Magnetic moments of Ca2MnAlO5 (Ima2)

The starting structure is Materials Project mp-18907.

Method
VASP relaxed the atoms and the lattice in PBE+U, with PBE PAW potentials (O, Al, Ca_pv, Mn_pv), a 520 eV cutoff, Gaussian smearing of 0.05 eV, U = 3.9 eV on Mn d and 4×4×4 k-points along the computed cell's own vectors. r2SCAN was run once at that geometry, with no U, from the same starting spins. The spins are collinear and spin–orbit coupling is left out, so no moment has an orbital part. An atom's moment is the part within a sphere round it, so the atoms' moments needn't add up to the cell's. In a test, such moments on V to Ni lay typically 0.2 to 0.4 μB from measured ordered moments. In a test, a search of spin orders like the one below ended with antiparallel spins for three in four known antiferromagnets, and with parallel ones for seven in eight ferromagnets.

Computing times, on virtual CPUs of a shared server
Method | k-points | Work | Runs | Total CPU time
PBE+U (VASP) | 4×4×4 | 1 cell of 18 atoms, relaxed | 4 | 47 min
r2SCAN (VASP) | 4×4×4 | 1 cell of 18 atoms, fixed geometry | 1 | 34 min
A total includes any relaxation, mostly from another method's geometry, and further runs for band edges, spin states, other properties or references, whose cells and meshes can differ.

In a metal, r2SCAN tends to overstate moments. The PBE+U formation energy is against the pure elements, each relaxed by the same method but with no U on Mn. It includes the fitted corrections of Wang et al. (2021) that the Materials Project uses: −0.687 eV for each O and −1.668 eV for each Mn. In a test on known compounds, such values lay typically 0.05 eV per atom from measured enthalpies, and over 0.18 in one case of ten. It doesn't show whether the crystal is stable against other compounds.

Structure
The crystal is orthorhombic (Ima2). Its 18-atom cell in POSCAR format:
Ca2MnAlO5
1.0
0 0 5.3352
0 5.593 0
-7.4434 2.7965 2.6676
O Al Ca Mn
10 2 4 2
Direct
0.3799 0.1055 0.5
0.8799 0.8945 0.5
0.3859 0.7776 0.2974
0.6833 0.2224 0.7026
0.8859 0.425 0.2974
0.1833 0.575 0.7026
0.7636 0.7608 0.9708
0.7343 0.2392 0.0292
0.2343 0.2315 0.0292
0.2636 0.7685 0.9708
0.7132 0.1778 0.5
0.2132 0.8222 0.5
0.8775 0.8584 0.2239
0.6014 0.5823 0.7761
0.1014 0.1416 0.7761
0.3775 0.4177 0.2239
0.5008 0 0
0.0008 0.5 0

Spin moments in μB, in the same order of atoms:
PBE+U: 0.00 0.00 0.03 0.03 0.03 0.03 −0.02 −0.02 −0.02 −0.02 0.00 0.00 0.00 0.00 0.00 0.00 3.85 3.85
r2SCAN: 0.00 0.00 0.03 0.03 0.03 0.03 0.02 0.02 0.02 0.02 0.01 0.01 0.00 0.00 0.00 0.00 3.74 3.74

Results
Net spin moment of the 18-atom cell: PBE+U gives 8.00 μB, r2SCAN gives 8.00 μB
Formation energy: PBE+U gives −3.039 eV/atom
Volume: PBE+U gives 12.34 Å³ per atom

In PBE+U the state given has parallel spins, and no gap or one of under 0.1 eV. Its spins started with sizes of 5 μB on Mn. The crystal was first relaxed from a start with parallel spins, and one other pattern of signs was then tried at that geometry. The first state is the one given. The other had antiparallel spins that cancel, and lay 28 meV per atom of Mn above it. An order that wasn't tried may lie lower. The relaxation kept the symmetry of the atoms and their starting spins. Any distortions of under 0.02 Å were then averaged out.

Experiment
The measured lattice constant c is 5.2313 Å (Wright et al., 2002; one of 2 reports), while PBE+U gives 5.335 Å. The measured lattice constant b is 5.46258 Å at 2 K (Wright et al., 2002; one of 2 reports), while PBE+U gives 5.593 Å. The measured lattice constant a is 14.9532 Å at 2 K (Wright et al., 2002; one of 2 reports), while PBE+U gives 14.887 Å.